Relaxed structures: IrO2

In IrO2, one Ir atom in 8 was replaced by Ga or Hf. All runs used one cell of 24 atoms, in which the atoms and the lattice relaxed.

Ga substituting for Ir in IrO2 (P42/mnm), 1 in 8, relaxed in r2SCAN (VASP):
{"group": "Immm", "cell": {"a": 6.365, "b": 6.379, "c": 12.619}, "sites": [["Ga", "2b", 0, 0.5, 0.5], ["Ir", "2d", 0, 0.5, 0], ["Ir", "4i", 0, 0, 0.1255], ["Ir", "4i", 0, 0, 0.3762], ["Ir", "4j", 0, 0.5, 0.2522], ["O", "4g", 0, 0.1915, 0], ["O", "4h", 0, 0.1925, 0.5], ["O", "8l", 0, 0.192, 0.2504], ["O", "8m", 0.1915, 0.5, 0.3764], ["O", "8m", 0.1926, 0.5, 0.1254]]}

Hf substituting for Ir in IrO2 (P42/mnm), 1 in 8, relaxed in r2SCAN (VASP):
{"group": "Immm", "cell": {"a": 6.433, "b": 6.456, "c": 12.71}, "sites": [["Hf", "2b", 0, 0.5, 0.5], ["Ir", "2d", 0, 0.5, 0], ["Ir", "4i", 0, 0, 0.1252], ["Ir", "4i", 0, 0, 0.3735], ["Ir", "4j", 0, 0.5, 0.2484], ["O", "4e", 0.1857, 0, 0], ["O", "4f", 0.1911, 0, 0.5], ["O", "8l", 0, 0.3048, 0.3729], ["O", "8l", 0, 0.3065, 0.1241], ["O", "8m", 0.1923, 0, 0.2506]]}

Hf substituting for Ir in IrO2 (P42/mnm), 1 in 8, relaxed in PBEsol (VASP):
{"group": "Immm", "cell": {"a": 6.404, "b": 6.428, "c": 12.66}, "sites": [["Hf", "2b", 0, 0.5, 0.5], ["Ir", "2d", 0, 0.5, 0], ["Ir", "4i", 0, 0, 0.1253], ["Ir", "4i", 0, 0, 0.3734], ["Ir", "4j", 0, 0.5, 0.2483], ["O", "4e", 0.1848, 0, 0], ["O", "4f", 0.1909, 0, 0.5], ["O", "8l", 0, 0.3045, 0.3725], ["O", "8l", 0, 0.3067, 0.1241], ["O", "8m", 0.1921, 0, 0.2506]]}
